Relaxed structures: BN

In a sheet of BN, every N atom was replaced by P, As or Sb. Each began in the structure of BN, and the atoms and the in-plane lattice relaxed within its symmetry.

A sheet of BP, relaxed in r2SCAN (VASP):
2
Lattice="3.2004 0 0 -1.6002 2.7716 0 0 0 13" pbc="T T F"
B 0 0 6.5
P 0 1.848 6.5

A sheet of BP, relaxed in LDA (GPAW):
2
Lattice="3.1809 0 0 -1.5904 2.7547 0 0 0 13" pbc="T T F"
B 0 0 6.5
P 0 1.836 6.5

A sheet of BAs, relaxed in r2SCAN (VASP):
2
Lattice="3.3688 0 0 -1.6844 2.9175 0 0 0 13" pbc="T T F"
B 0 0 6.5
As 0 1.945 6.5

A sheet of BAs, relaxed in LDA (GPAW):
2
Lattice="3.3435 0 0 -1.6718 2.8956 0 0 0 13" pbc="T T F"
B 0 0 6.5
As 0 1.93 6.5

A sheet of BSb, relaxed in r2SCAN (VASP):
2
Lattice="3.7206 0 0 -1.8603 3.2222 0 0 0 13" pbc="T T F"
B 0 0 6.5
Sb 0 2.148 6.5

A sheet of BSb, relaxed in LDA (GPAW):
2
Lattice="3.6625 0 0 -1.8313 3.1718 0 0 0 13" pbc="T T F"
B 0 0 6.5
Sb 0 2.115 6.5
